Crystal record: VZrS2Se2 (P-3m1)

VZrS2Se2 was derived from VPtS2Se2 (P-3m1; itself made from PtSe2 by substitution) by replacing Pt by Zr.

How was it computed?
VASP relaxed the cell in PBE+D3(BJ), with PBE PAW potentials (S, V_sv, Se, Zr_sv), a 500 eV cutoff, Gaussian smearing of 0.1 eV.

Computing times, on virtual CPUs of a shared server
Method | k-points | One run
PBE+D3(BJ) (VASP) | 13×13×4 | 2.7 min on 4 CPUs
One run is the wall time to compute the 6-atom cell from scratch, at fixed geometry with those k-points, plus any analysis of its bands, orbitals and charges, which differs between methods.

A machine-learned potential finds that this structure, once disturbed, distorts and gains at least 10 meV per atom. The density of states is a broadened average over interpolated bands, and can be 20% or more from the value at the Fermi level itself. The formation energy's elemental references include the S8 molecule. The spins were started parallel, and another order may lie lower.

Where are the atoms?
The crystal is trigonal (P-3m1). Its primitive cell in fractional coordinates:
a, b, c = 3.491, 3.491, 11.372 Å; α, β, γ = 90°, 90°, 120°
S 0.3333 0.6667 0.1162
S 0.6667 0.3333 0.8838
V 0 0 0
Se 0.6667 0.3333 0.349
Se 0.3333 0.6667 0.651
Zr 0 0 0.5

What does the calculation predict?
Property | PBE+D3(BJ)
Formation energy (eV/atom) | −1.048
Spin moment per atom (μB) | 0.18
Volume per atom (Å³) | 20.00
Density of states at E_F (states/eV per atom) | 0.42

It has no band gap in PBE+D3(BJ), and the states at the Fermi level are mainly V d.